Tetragonal IrCu4Al5 from first principles

The starting structure is that of AlCu (Pm-3m), with 1/5 of the Cu replaced by Ir in one ordered arrangement.

Method
The geometry is from PBEsol (Quantum ESPRESSO, 50 Ry cutoff) under symmetry constraints. Values from the machine-learned potential PET-MAD-S 1.6 and revPBE (VASP) follow a separate relaxation.

Computing times, on virtual CPUs of a shared server
Method | k-points | One run
PBEsol (Quantum ESPRESSO) | 5×5×11 | 1.9 min on 8 CPUs
revPBE (VASP) | 5×5×11 | not given
r2SCAN (VASP) | 5×5×11 | not given
PET-MAD-S 1.6 | n/a | under 1 s on 1 CPU
One run is the wall time to compute the 10-atom cell from scratch, at fixed geometry with those k-points, plus any analysis of its bands, orbitals and charges, which differs between methods.

The density of states is a broadened average over interpolated bands, and can be 20% or more from the value at the Fermi level itself.

Structure
The crystal is tetragonal, P4/m (No. 83), with a = 6.582 Å, c = 2.982 Å. Its sites are Al 4j (0.195, 0.401, 0), 1a (0, 0, 0); Cu 4k (0.297, 0.099, 1/2); Ir 1d (1/2, 1/2, 1/2).

Stability
At 0 K, PET-MAD-S 1.6 finds no imaginary vibration in a supercell of 20 atoms.

Properties
Formation energy (eV/atom): PBEsol gives −0.356, PET-MAD-S 1.6 gives −0.377, revPBE gives −0.343
Volume per atom (Å³): PBEsol gives 12.92, PET-MAD-S 1.6 gives 13.02, revPBE gives 13.65
Bulk modulus (GPa): PET-MAD-S 1.6 gives 131
Density of states at E_F (states/eV per atom): PBEsol gives 0.24, revPBE gives 0.25

It has no band gap in PBEsol.